Computed properties of CoCdCr4O8 (F-43m)

CoCdCr4O8 was built from CoZnCr4O8 (R3m) by replacing Zn by Cd.

Method
r2SCAN: meta-GGA DFT (VASP), gave the structure
HSE06: hybrid DFT (VASP), at the r2SCAN geometry
PBEsol: plane-wave DFT (VASP), relaxed for itself

Computing times, on virtual CPUs of a shared Intel Xeon server
Method | k-points | One run
r2SCAN (VASP) | 6×6×6 | not given
r2SCAN (GPAW) | 6×6×6 | 11 min on 8 CPUs
PBEsol (VASP) | 6×6×6 | not given
mBJ (VASP) | 6×6×6 | not given
HSE06 (VASP) | 3×3×3 | not given
One run is the wall time to compute the 14-atom cell from scratch, at fixed geometry with those k-points, plus any analysis of its bands, orbitals and charges, which differs between methods.

Bulk CoCdCr4O8 was computed with parallel spins. At its relaxed geometry under PBEsol, the lower of two antiparallel starts ends about 95 meV per magnetic atom lower, so the moment, gap and stability given are not the ground state's.

Structure
The crystal is cubic (F-43m). Its primitive cell in extended XYZ format, in Å:
14
Lattice="-3.0063 5.207 0 0 3.4713 4.9092 3.0063 5.207 0" pbc="T T T"
O 0 3.471 2.795
O 0 1.994 0.705
O 1.28 4.21 0.705
O -1.28 4.21 0.705
O 0 6.943 0.784
O 0 8.518 3.011
O -1.364 6.155 3.011
O 1.364 6.155 3.011
Cr 0 5.205 1.84
Cr 1.505 7.811 1.84
Cr -1.505 7.811 1.84
Cr 0 6.943 4.297
Co 0 10.414 3.682
Cd 0 3.471 4.909

Cr has 6 O at 1.98 to 2.03 Å; Cd has 4 O at 2.11 Å; Co has 4 O at 2.01 Å.

Stability
At 0 K, the machine-learned potential PET-OMat-S finds no imaginary vibration at the zone centre.

Properties
Property | r2SCAN | HSE06 | PBEsol
Band gap (eV) | 1.72 | 4.00 | 0.04
Formation energy (eV/atom) | −2.104 | n/a | −1.675
Spin moment per atom (μB) | 1.07 | 1.07 | 1.07
Volume per atom (Å³) | 10.98 | n/a | 10.77
Harmonic-mean electron mass (m_e) | 1.807 | n/a | n/a

In r2SCAN the valence edge is mainly Cr d; the conduction edge is mainly Co d.